Crystal record: Nb2Ni3Si4 (P-3m1)

Nb2Ni3Si4 was derived from Ti2Ni3Si4 (P-3m1; itself made from NiSi2 by substitution) by replacing Ti by Nb.

Method
VASP relaxed the cell in r2SCAN, with PBE PAW potentials (Si, Ni, Nb_sv), a 450 eV cutoff, Gaussian smearing of 0.1 eV. That geometry also served for the hybrid HSE06 (VASP) and RPA@r2SCAN (VASP). A copy was also relaxed with PBEsol (VASP).

Computing times, on virtual CPUs of a shared Intel Xeon server
Method | k-points | One run
r2SCAN (VASP) | 10×10×3 | not given
r2SCAN (GPAW) | 10×10×3 | 8.1 min on 8 CPUs
PBEsol (VASP) | 10×10×3 | not given
SCAN (VASP) | 10×10×3 | not given
OFR2 (VASP) | 10×10×3 | not given
HSE06 (VASP) | 10×10×4 | not given
RPA@r2SCAN (VASP) | n/a | not given
One run is the wall time to compute the 9-atom cell from scratch, at fixed geometry with those k-points, plus any analysis of its bands, orbitals and charges, which differs between methods. HSE06 (VASP) takes its exact exchange from every second k-point along each axis. The RPA's time for a cell covers about twenty starts of its program, on the primitive cell and several k-meshes, which count as one run.

The properties listed below are for a state with no moment on Ni. The RPA's numerical error is about 5 meV per atom in a crystal with a clear gap and 15 in one without, or at times three times that, so it doesn't resolve smaller differences. Its formation energies count from magnetic elements whose own energies can be 0.1 to 0.2 eV per atom off. HSE06 tends to make a metal's bands too wide and its moments too large, so a GGA is often nearer to measurement. The density of states is a broadened average over interpolated bands, and can be 20% or more from the value at the Fermi level itself.

Structure
The crystal is trigonal (P-3m1). Its primitive cell in extended XYZ format, in Å:
9
Lattice="3.8119 0 0 -1.9059 3.3012 0 0 0 10.2282" pbc="T T T"
Si 0 0 7.5
Si 0 2.201 5.909
Si 1.906 1.1 4.319
Si 0 0 2.728
Nb 0 2.201 0.942
Nb 1.906 1.1 9.286
Ni 0 2.201 8.147
Ni 0 0 5.114
Ni 1.906 1.1 2.082

Properties
Formation energy (eV/atom): r2SCAN gives −0.288, PBEsol gives −0.339, RPA@r2SCAN gives −0.183
Volume per atom (Å³): r2SCAN gives 14.30, PBEsol gives 14.18
Density of states at E_F (states/eV per atom): r2SCAN gives 0.36, HSE06 gives 0.23, PBEsol gives 0.38

It has no band gap in r2SCAN, and the states at the Fermi level are mainly Nb d and Ni d. It has none in HSE06 either.

Stability
At 0 K, the machine-learned potential MACE-MPA-0 finds no imaginary vibration in a supercell of 36 atoms.